Relaxed structures: SnGeSi2O8

In SnGeSi2O8, every Ge atom was replaced by C, Ti or Hf. Each began in the structure of SnGeSi2O8, and the atoms and the lattice relaxed within its symmetry.

TiSnSi2O8 (Immm), held on the lattice of SnGeSi2O8, relaxed in PBEsol (VASP):
{"group": "Immm", "cell": {"a": 5.751, "b": 6.153, "c": 6.313}, "sites": [["O", "4i", 0, 0, 0.1823], ["O", "4j", 0, 0.5, 0.3204], ["O", "8n", 0.2368, 0.2162, 0.5], ["Si", "4e", 0.2497, 0, 0], ["Sn", "2d", 0, 0.5, 0], ["Ti", "2c", 0, 0, 0.5]]}
